Crystal record: Ni6ZnO8 (P-1)

The starting structure is that of Cu6MnO8 (Fm-3m), with Cu replaced by Ni, and Mn replaced by Zn.

VASP relaxed the atoms and the lattice in PBE+U, with PBE PAW potentials (O, Ni_pv, Zn), a 520 eV cutoff, Gaussian smearing of 0.05 eV, U = 6.2 eV on Ni d and 5×5×5 k-points along the computed cell's own vectors. r2SCAN was run once at that geometry, with no U, from the same starting spins. The spins are collinear and spin–orbit coupling is left out, so no moment has an orbital part. An atom's moment is the part within a sphere round it, so the atoms' moments needn't add up to the cell's. In a test, such moments on V to Ni lay typically 0.2 to 0.4 μB from measured ordered moments. In a test, a search of spin orders like the one below ended with antiparallel spins for three in four known antiferromagnets, and with parallel ones for seven in eight ferromagnets.

Computing times, on virtual CPUs of a shared server
Method | k-points | Work | Runs | Total CPU time
PBE+U (VASP) | 5×5×5 | 1 cell of 15 atoms, relaxed | 29 | 64 h
r2SCAN (VASP) | 5×5×5 | 1 cell of 15 atoms, fixed geometry | 1 | 4.3 h
A total includes any relaxation, mostly from another method's geometry, and further runs for band edges, spin states, other properties or references, whose cells and meshes can differ.

The relaxed crystal lies within 0.1 Å of the higher symmetry C2/m. In a test of crystals so near a higher symmetry, about one in twenty had stopped over 1 meV per atom short of its minimum. In a metal, r2SCAN tends to overstate moments. The PBE+U formation energy is against the pure elements, each relaxed by the same method but with no U on Ni. It includes the fitted corrections of Wang et al. (2021) that the Materials Project uses: −0.687 eV for each O and −2.541 eV for each Ni. In a test on known compounds, such values lay typically 0.05 eV per atom from measured enthalpies, and over 0.18 in one case of ten. It doesn't show whether the crystal is stable against other compounds.

The crystal is triclinic (P-1). Its 15-atom cell in fractional coordinates:
a, b, c = 6.499, 6.515, 6.512 Å; α, β, γ = 59.92°, 60.34°, 60.88°
O 0.5623 0.138 0.1459
O 0.1553 0.1311 0.1315
O 0.1401 0.5824 0.1385
O 0.149 0.1278 0.5818
O 0.8547 0.4166 0.8635
O 0.8458 0.8711 0.4203
O 0.8395 0.8679 0.8705
O 0.4325 0.861 0.8561
Ni 0.4974 0.9995 0.001
Ni 0.4974 0.4995 0.001
Ni 0.4974 0.9995 0.501
Ni 0.9974 0.4995 0.001
Ni 0.9974 0.9995 0.501
Ni 0.9974 0.4995 0.501
Zn 0.9974 0.9995 0.001

Spin moments in μB, in the same order of atoms:
PBE+U: −0.10 −0.01 0.00 −0.02 0.00 −0.02 −0.01 −0.10 1.31 1.67 1.51 1.73 1.72 −1.72 −0.01
r2SCAN: −0.03 −0.04 −0.04 −0.03 −0.04 −0.03 −0.04 −0.03 0.09 0.66 0.20 0.34 0.69 0.26 0.00

Property | Method and value
Net spin moment of the 15-atom cell | PBE+U gives 6.00 μB, r2SCAN gives 2.00 μB
Formation energy | PBE+U gives −0.903 eV/atom
Volume | PBE+U gives 13.11 Å³ per atom

In PBE+U the state given has antiparallel spins that don't cancel, and no gap or one of under 0.1 eV. Its spins started with sizes of 3 μB on Ni. The crystal was first relaxed from a start with parallel spins, and two other patterns of signs were then tried at that geometry. The lower lay 105 meV per atom of Ni below the first state, so it was relaxed in its turn and was taken further. The first had parallel spins, with a net moment of 9.05 μB for this cell. An order that wasn't tried may lie lower. While the symmetry was kept, the lowest of these states had partly filled d levels and no gap. So it was relaxed again with no symmetry, which lets the d orbitals fill otherwise. That lowered it by 16 meV per atom, and gave the structure and values here. The orders weren't compared again. Any distortions of under 0.02 Å were then averaged out. The crystal started in the space group Fm-3m and ended in P-1. That change may belong to this one state at 0 K, and need not be seen in a sample. r2SCAN reached another spin state than PBE+U did.